Orthorhombic Sc5AsS4 from first principles

The starting structure is a calculated one from the Alexandria database (agm006097327).

Method
We optimised the atoms and lattice with plane-wave r2SCAN in our DFT code, keeping the symmetry. For comparison we relaxed it with the hybrid HSE06 (our DFT code), PBEsol (our DFT code) and the machine-learned potential MACE-MPA-0.

Computing times, on virtual CPUs of a shared AMD EPYC server
Method | k-points | One run
r2SCAN (our DFT code) | 8×8×8 | 88 s on 1 CPU
PBEsol (our DFT code) | 8×8×8 | 59 s on 1 CPU
r2SCAN+SOC (our DFT code) | 8×8×8 | 1.8 min on 6 CPUs
SCAN+rVV10 (VASP) | 8×8×8 | not given
HSE06 (our DFT code) | 8×8×8 | 56 s on 12 CPUs
MACE-MPA-0 | n/a | under 1 s on 1 CPU
One run is the wall time to compute the 10-atom cell from scratch, at fixed geometry with those k-points, plus any analysis of its bands, orbitals and charges, which differs between methods.

The formation energy's elemental references include the S8 molecule. HSE06 tends to make a metal's bands too wide and its moments too large, so a GGA is often nearer to measurement. The density of states is a broadened average over interpolated bands, and can be 20% or more from the value at the Fermi level itself.

Structure
The crystal is orthorhombic (Immm). Its primitive cell in POSCAR format:
Sc5AsS4
1.0
-3.73 0 0
0 5.262 0
1.865 -2.631 -9.2996
S Sc As
4 5 1
Direct
0.3989 0.8989 0.7979
0.6011 0.1011 0.2021
0.2016 0.7016 0.4032
0.7984 0.2984 0.5968
0 0 0
0.8 0.8 0.5999
0.2 0.2 0.4001
0.6024 0.6024 0.2049
0.3976 0.3976 0.7951
0 0.5 0

Stability
At 0 K, PBEsol finds no imaginary vibration at the zone centre.

Properties
Property | r2SCAN | HSE06 | PBEsol | MACE-MPA-0
Formation energy (eV/atom) | −2.049 | −1.954 | −1.906 | −1.783
Volume per atom (Å³) | 18.25 | 18.03 | 17.60 | 18.23
Bulk modulus (GPa) | 102 | n/a | 106 | 99
Density of states at E_F (states/eV per atom) | 0.46 | 0.38 | 0.44 | n/a
Shear modulus (GPa) | 60 | n/a | 59 | 63
Debye temperature from elasticity (K) | 493 | n/a | 487 | 503
Highest phonon at Γ (cm⁻¹) | n/a | n/a | 325 | 287

It has no band gap in r2SCAN, and the states at the Fermi level are mainly Sc d. It has none in HSE06 either.